Hexagonal Cu2NBr from first principles

Cu2NBr was built from Cu2NI (P-6m2; itself made from CuS by substitution) by replacing I by Br.

PBEsol: plane-wave DFT (VASP), gave the structure

Computing times, on virtual CPUs of a shared Intel Xeon server
Method | k-points | One run
PBEsol (VASP) | 10×10×2 | 3.6 min on 2 CPUs
One run is the wall time to compute the 12-atom cell from scratch, at fixed geometry with those k-points, plus any analysis of its bands, orbitals and charges, which differs between methods.

A machine-learned potential finds that this structure, once disturbed, distorts and gains at least 280 meV per atom. The formation energy's elemental references include the Br2 molecule. The density of states is a broadened average over interpolated bands, and can be 20% or more from the value at the Fermi level itself.

data_Cu2NBr
_symmetry_space_group_name_H-M 'P-6m2'
_symmetry_Int_Tables_number 187
_cell_length_a 3.593
_cell_length_b 3.593
_cell_length_c 17.007
_cell_angle_alpha 90
_cell_angle_beta 90
_cell_angle_gamma 120
loop_
_atom_site_label
_atom_site_fract_x
_atom_site_fract_y
_atom_site_fract_z
N1 0 0 0.1851
N2 0.6667 0.3333 0.5
Cu1 0.3333 0.6667 0.1741
Cu2 0.6667 0.3333 0.3924
Cu3 0.6667 0.3333 0
Cu4 0.3333 0.6667 0.5
Br1 0 0 0.3065
Br2 0.3333 0.6667 0

Formation energy (eV/atom): PBEsol gives 0.610
Volume per atom (Å³): PBEsol gives 15.84
Density of states within 0.4 eV of E_F (states/eV per atom): PBEsol gives 0.36

It has no band gap in PBEsol, and the states at the Fermi level are mainly Cu d and N p. The machine-learned potential SevenNet-0 has no result, as it relaxes the crystal to another structure.

In PBEsol it is unstable against its elements.